Crystal record: TiTa7Al2C6 (P3m1)

The starting structure is that of Ta4AlC3 (P6_3/mmc), with 1/8 of the Ta replaced by Ti in one ordered arrangement.

Method
Structure relaxed by r2SCAN in the program VASP. Relaxed separately: the machine-learned potential PET-OMat-S.

Computing times, on virtual CPUs of a shared Intel Xeon server
Method | k-points | One run
r2SCAN (VASP) | 13×13×2 | not given
r2SCAN (GPAW) | 13×13×2 | 22 min on 8 CPUs
r2SCAN+rVV10 (VASP) | 13×13×2 | not given
PET-OMat-S | n/a | under 1 s on 1 CPU
One run is the wall time to compute the 16-atom cell from scratch, at fixed geometry with those k-points, plus any analysis of its bands, orbitals and charges, which differs between methods.

The formation energy's elemental references include diamond-cubic C. The density of states is a broadened average over interpolated bands, and can be 20% or more from the value at the Fermi level itself.

Properties
Property | r2SCAN | PET-OMat-S
Formation energy (eV/atom) | −0.733 | −0.658
Bulk modulus (GPa) | n/a | 221
Density of states within 0.4 eV of E_F (states/eV per atom) | 0.24 | n/a

Stability
At 0 K, PET-OMat-S finds no imaginary vibration in a supercell of 64 atoms.

Structure
The crystal is trigonal (P3m1). Its primitive cell in extended XYZ format, in Å:
16
Lattice="3.1205 0 0 -1.5603 2.7025 0 0 0 24.1338" pbc="T T T"
C 1.56 0.901 9.432
C 0 1.802 21.555
C 0 1.802 14.668
C 0 0 0.019
C 1.56 0.901 2.66
C 0 0 12.053
Al 1.56 0.901 18.108
Al 0 1.802 5.981
Ti 0 0 3.779
Ta 0 0 8.234
Ta 0 0 20.333
Ta 0 0 15.869
Ta 0 1.802 10.709
Ta 1.56 0.901 22.846
Ta 1.56 0.901 13.391
Ta 0 1.802 1.368